Relaxed structures: ScInAlN3

Superlattices of ScInAlN3 and ScGaAlN3 were built with (001) interfaces. Each has n planes of In and then n of Ga, and n was varied. Each stands free: its atoms and lattice relaxed, so the two kinds of layer share one in-plane lattice. The two pure crystals are given unstrained, in the same structure.

ScInAlN3 (I4mm), unstable to distortion according to a learned potential, relaxed in PBEsol (VASP):
{"group": "I4mm", "cell": {"a": 3.153, "c": 13.137}, "sites": [["Al", "2a", 0, 0, 0.6655], ["In", "2a", 0, 0, 0.332], ["N", "2a", 0, 0, 0.1641], ["N", "2a", 0, 0, 0.5107], ["N", "2a", 0, 0, 0.8215], ["Sc", "2a", 0, 0, 0.0062]]}

Sc2InGaAl2N6 (P4mm), 2 + 2 superlattice, unstable to distortion according to a learned potential, relaxed in PBEsol (VASP):
{"group": "P4mm", "cell": {"a": 3.107, "c": 25.709}, "sites": [["Al", "1a", 0, 0, 0.3326], ["Al", "1a", 0, 0, 0.8339], ["Al", "1b", 0.5, 0.5, 0.0913], ["Al", "1b", 0.5, 0.5, 0.5753], ["Ga", "1a", 0, 0, 0.1699], ["Ga", "1b", 0.5, 0.5, 0.4114], ["In", "1a", 0, 0, 0.6613], ["In", "1b", 0.5, 0.5, 0.9198], ["N", "1a", 0, 0, 0.0923], ["N", "1a", 0, 0, 0.253], ["N", "1a", 0, 0, 0.408], ["N", "1a", 0, 0, 0.5753], ["N", "1a", 0, 0, 0.7548], ["N", "1a", 0, 0, 0.916], ["N", "1b", 0.5, 0.5, 0.0129], ["N", "1b", 0.5, 0.5, 0.1667], ["N", "1b", 0.5, 0.5, 0.3339], ["N", "1b", 0.5, 0.5, 0.4949], ["N", "1b", 0.5, 0.5, 0.6574], ["N", "1b", 0.5, 0.5, 0.8338], ["Sc", "1a", 0, 0, 0.0103], ["Sc", "1a", 0, 0, 0.4925], ["Sc", "1b", 0.5, 0.5, 0.2512], ["Sc", "1b", 0.5, 0.5, 0.7516]]}
